Relaxed structures: HfVS2Se2

One point defect at a time was put into HfVS2Se2: S vacancy (next to 2 Hf and 1 V); Se vacancy (next to 1 Hf and 2 V); Hf interstitial. The perfect cell has 36 atoms. Its lattice was held, and the atoms relaxed.

HfVS2Se2 (Cm), spin-polarized, relaxed in rVV10:
{"group": "Cm", "cell": {"a": 13.473, "b": 3.556, "c": 6.175, "beta": 117.08}, "sites": [["Hf", "2a", 0.4897, 0.5, 0.9901], ["S", "2a", 0.3746, 0, 0.6948], ["S", "2a", 0.381, 0.5, 0.2331], ["Se", "2a", 0.1282, 0, 0.7832], ["Se", "2a", 0.1317, 0.5, 0.3069], ["V", "2a", 0.4947, 0, 0.4919]]}

A neutral S vacancy (next to 2 Hf and 1 V) in HfVS2Se2 (Cm), 36-atom cell, spin-polarized, relaxed in r2SCAN+D3(BJ):
35
Lattice="-3.9558 -5.2823 -5.4392 3.9558 -5.2823 5.4392 -9.4821 5.2823 5.4371" pbc="T T T"
V -5.339 -3.638 -2.761
S -7.495 -3.433 -1.579
Se -4.402 -5.282 -1.18
Se -4.504 -1.674 -1.248
Hf -0.153 -7.097 -0.161
Hf -0.153 -3.467 -0.161
Hf -6.676 -1.919 0.228
S -8.913 -1.749 1.185
S -2.306 0 1.249
S -2.166 -6.931 1.35
S -2.166 -3.633 1.35
Se 1.039 -5.282 1.532
Se 0.873 -8.816 1.59
Se 0.873 -1.748 1.59
Se -5.771 -3.632 1.746
Se -5.794 0 1.698
V -1.019 -5.282 2.485
V -8.229 -3.538 2.701
V -1.383 -1.645 2.678
V -8.207 0 2.692
S -10.362 0 3.737
S -10.435 -3.532 3.753
S -10.435 3.532 3.753
S -3.54 -1.849 3.86
Se -7.26 -5.282 4.249
Se -0.549 -3.608 4.191
Se -7.239 -1.764 4.268
Se -7.239 1.764 4.268
Hf 3.775 -5.282 5.37
Hf -2.935 0 5.369
Hf -2.72 -3.363 5.667
S -4.957 -3.533 6.624
S -5.037 0 6.674
Se -1.815 -1.65 7.185
V -4.274 -1.744 8.141

A neutral S vacancy (next to 2 Hf and 1 V) in HfVS2Se2 (Cm), 36-atom cell, spin-polarized, relaxed in rVV10:
35
Lattice="-3.9453 -5.3344 -5.4833 3.9453 -5.3344 5.4833 -9.5279 5.3344 5.5326" pbc="T T T"
V -5.342 -3.68 -2.765
S -7.526 -3.463 -1.577
Se -4.5 -1.694 -1.237
Se -4.383 -5.334 -1.144
Hf -0.154 -7.168 -0.181
Hf -0.154 -3.501 -0.181
Hf -6.707 -1.938 0.265
S -8.966 -1.771 1.241
S -2.336 0 1.267
S -2.195 -7.014 1.357
S -2.195 -3.655 1.357
Se 1.048 -5.334 1.545
Se 0.889 -8.897 1.625
Se 0.889 -1.771 1.625
Se -5.775 -3.673 1.809
Se -5.792 0 1.758
V -1.054 -5.334 2.494
V -1.397 -1.654 2.718
V -8.247 0 2.723
V -8.26 -3.642 2.771
S -10.481 -3.584 3.817
S -10.42 0 3.794
S -10.481 3.584 3.817
S -3.581 -1.872 3.906
Se -0.555 -3.641 4.247
Se -7.254 -1.778 4.332
Se -7.254 1.778 4.332
Se -7.246 -5.334 4.352
Hf 3.757 -5.334 5.433
Hf -2.959 0 5.416
Hf -2.762 -3.396 5.749
S -5.021 -3.564 6.724
S -5.104 0 6.744
Se -1.83 -1.662 7.292
V -4.315 -1.692 8.254

A neutral Se vacancy (next to 1 Hf and 2 V) in HfVS2Se2 (Cm), 36-atom cell, spin-polarized, relaxed in r2SCAN+D3(BJ):
35
Lattice="-3.9558 -5.2823 -5.4392 3.9558 -5.2823 5.4392 -9.4821 5.2823 5.4371" pbc="T T T"
V -5.491 -3.209 -2.948
S -7.432 -3.565 -1.66
Se -4.439 -1.805 -1.237
Hf -6.842 -1.754 -0.025
S -2.257 -6.949 1.136
S -2.257 -3.615 1.136
S -8.95 -1.752 1.282
S -2.125 0 1.453
Se -5.804 -3.567 1.587
Se -5.779 0 1.61
Se 0.926 -5.282 1.673
Se 0.802 -8.801 1.757
Se 0.802 -1.764 1.757
V -1.535 -2.073 2.491
V -1.407 -5.282 2.72
V -8.15 -3.483 2.726
V -8.116 0 2.682
S -3.594 -5.282 3.788
S -10.309 -3.508 3.835
S -3.476 -1.718 3.779
S -10.31 0 3.833
S -10.309 3.508 3.835
Se -0.483 -3.477 4.202
Se -7.203 -5.282 4.277
Se -7.098 -1.782 4.252
Se -7.098 1.782 4.252
Hf -9.434 -1.735 5.344
Hf -9.434 1.735 5.344
Hf 3.858 -5.282 5.398
Hf -2.886 -3.529 5.415
Hf -3.104 0 5.564
S -4.995 -3.53 6.721
S -5.119 0 6.75
Se -1.848 -1.716 7.027
V -4.194 -1.799 8.165

A neutral Se vacancy (next to 1 Hf and 2 V) in HfVS2Se2 (Cm), 36-atom cell, spin-polarized, relaxed in rVV10:
35
Lattice="-3.9453 -5.3344 -5.4833 3.9453 -5.3344 5.4833 -9.5279 5.3344 5.5326" pbc="T T T"
V -5.501 -3.256 -2.976
S -7.448 -3.615 -1.638
Se -4.425 -1.826 -1.226
Hf -6.853 -1.769 -0.013
S -2.298 -7.023 1.148
S -2.298 -3.646 1.148
S -9.02 -1.757 1.297
S -2.141 0 1.46
Se 0.943 -5.334 1.705
Se -5.807 -3.575 1.676
Se -5.788 0 1.683
Se 0.81 -8.896 1.776
Se 0.81 -1.773 1.776
V -1.556 -2.078 2.508
V -1.424 -5.334 2.735
V -8.147 0 2.736
V -8.18 -3.388 2.791
S -3.633 -5.334 3.837
S -3.503 -1.719 3.845
S -10.359 -3.521 3.888
S -10.371 0 3.891
S -10.359 3.521 3.888
Se -7.23 -5.334 4.32
Se -0.48 -3.509 4.257
Se -7.099 -1.785 4.357
Se -7.099 1.785 4.357
Hf 3.875 -5.334 5.387
Hf -9.504 -1.744 5.443
Hf -9.504 1.744 5.443
Hf -2.907 -3.565 5.47
Hf -3.131 0 5.682
S -5.074 -3.578 6.78
S -5.147 0 6.886
Se -1.862 -1.759 7.16
V -4.234 -1.946 8.274

A neutral Hf interstitial in HfVS2Se2 (Cm), 36-atom cell, spin-polarized, relaxed in r2SCAN+D3(BJ):
37
Lattice="-3.9558 -5.2823 -5.4392 3.9558 -5.2823 5.4392 -9.4821 5.2823 5.4371" pbc="T T T"
V -5.445 -3.522 -2.762
S -7.541 -3.522 -1.659
Hf -2.729 -3.522 -1.272
Se -4.484 -5.37 -1.15
Se -4.484 -1.673 -1.15
Hf -0.106 -7.015 -0.046
Hf -6.946 -1.762 0.022
S -2.221 -3.522 1.133
S -2.183 -6.996 1.304
S -9.023 -1.75 1.277
S -2.183 -0.047 1.304
Se 0.952 -8.804 1.568
Se -5.869 -3.522 1.642
Se -5.804 -0.005 1.604
Se 0.959 -5.317 1.694
Se 0.959 -1.726 1.694
V -8.102 0.026 2.621
V -1.422 -5.157 2.664
V -8.165 -3.522 2.745
V -1.422 -1.886 2.664
S -3.577 -5.282 3.77
S -3.577 -1.761 3.77
S -10.303 0.077 3.823
S -10.303 3.445 3.823
S -10.351 -3.522 3.863
Se -7.213 -5.302 4.241
Se -7.213 -1.741 4.241
Se -7.039 1.761 4.183
Se -0.443 -3.522 4.257
Hf 3.849 -5.31 5.393
Hf -2.893 -3.522 5.371
Hf -2.99 0.001 5.461
Hf -9.213 1.761 5.479
S -5.013 -3.522 6.659
S -5.067 -0.011 6.716
Se -1.849 -1.755 7.043
V -4.146 -1.787 8.06

A neutral Hf interstitial in HfVS2Se2 (Cm), 36-atom cell, spin-polarized, relaxed in rVV10:
37
Lattice="-3.9453 -5.3344 -5.4833 3.9453 -5.3344 5.4833 -9.5279 5.3344 5.5326" pbc="T T T"
V -5.471 -3.556 -2.821
S -7.582 -3.556 -1.656
Hf -2.738 -3.556 -1.284
Se -4.501 -5.432 -1.132
Se -4.501 -1.68 -1.132
Hf -0.103 -7.078 -0.055
Hf -7.018 -1.777 0.052
S -2.231 -3.556 1.168
S -2.224 -7.077 1.295
S -2.224 -0.036 1.295
S -9.059 -1.743 1.368
Se 0.97 -8.891 1.578
Se 0.987 -5.38 1.729
Se -5.877 -3.556 1.685
Se 0.987 -1.732 1.729
Se -5.819 0.004 1.66
V -1.436 -5.217 2.688
V -1.436 -1.896 2.688
V -8.099 0.139 2.684
V -8.169 -3.556 2.848
S -3.632 -5.341 3.803
S -3.632 -1.771 3.803
S -10.388 -3.556 3.922
S -10.329 0.088 3.893
S -10.329 3.468 3.893
Se -7.222 -5.358 4.308
Se -0.449 -3.556 4.323
Se -7.222 -1.754 4.308
Se -7.017 1.778 4.306
Hf 3.843 -5.369 5.428
Hf -2.924 -3.556 5.394
Hf -3.072 -0.001 5.535
Hf -9.268 1.778 5.601
S -5.09 -3.556 6.72
S -5.114 -0.035 6.851
Se -1.873 -1.782 7.143
V -4.154 -1.918 8.167
